Cubic CsRb3I4 from first principles

This crystal was modelled from RbI (Fm-3m) by replacing 25% of the Rb by Cs in an ordered pattern.

VASP relaxed the cell in PBEsol, with PBE PAW potentials (Rb_sv, I, Cs_sv), a 450 eV cutoff, Gaussian smearing of 0.02 eV. That geometry also served for the hybrid PBEsol0 (VASP). A copy was also relaxed with the machine-learned potential PET-OMAD-S.

Computing times, on virtual CPUs of a shared Intel Xeon server
Method | k-points | One run
PBEsol (VASP) | 3×3×3 | 54 s on 1 CPU
PBEsol0 (VASP) | 2×2×2 | 4.2 min on 1 CPU
PET-OMAD-S | n/a | under 1 s on 1 CPU
One run is the wall time to compute the 8-atom cell from scratch, at fixed geometry with those k-points, plus any analysis of its bands, orbitals and charges, which differs between methods.

Spin-orbit coupling is left out of the properties listed below, though the crystal holds I. The formation energy's elemental references include the I2 molecule. The thermal expansion is from quasi-harmonic theory to first order, for the perfect crystal. Against 85 measured crystals, PBEsol's mean coefficient was typically 8% off in insulators and 12% in metals, mostly too low, and one time in ten a quarter off or more. The phonons were computed in supercells, with k-meshes of their own.

Property | PBEsol | PBEsol0 | PET-OMAD-S
Band gap (eV) | 3.74 | 5.47 | n/a
Formation energy (eV/atom) | −1.650 | n/a | −1.614
Volume per atom (Å³) | 50.71 | n/a | 50.51
Mean linear thermal expansion coefficient at 300 K (10⁻⁶/K) | 41.0 | n/a | n/a

In PBEsol the gap is direct in this ordered cell; the valence edge is mainly I p.

At 0 K, PBEsol finds a vibration that is very soft or unstable, though local-orbital LDA in the program SIESTA finds no imaginary vibration at the zone centre. Its PBEsol energy of mixing from RbI and CsI in the Fm-3m structure is +7 meV/atom.

The crystal is cubic (Pm-3m). Its primitive cell in extended XYZ format, in Å:
8
Lattice="-7.4028 0 0 0 0 7.4028 0 7.4028 0" pbc="T T T"
Cs 0 0 0
Rb 0 3.701 3.701
Rb -3.701 3.701 0
Rb -3.701 0 3.701
I -3.701 3.701 3.701
I -3.701 0 0
I 0 0 3.701
I 0 3.701 0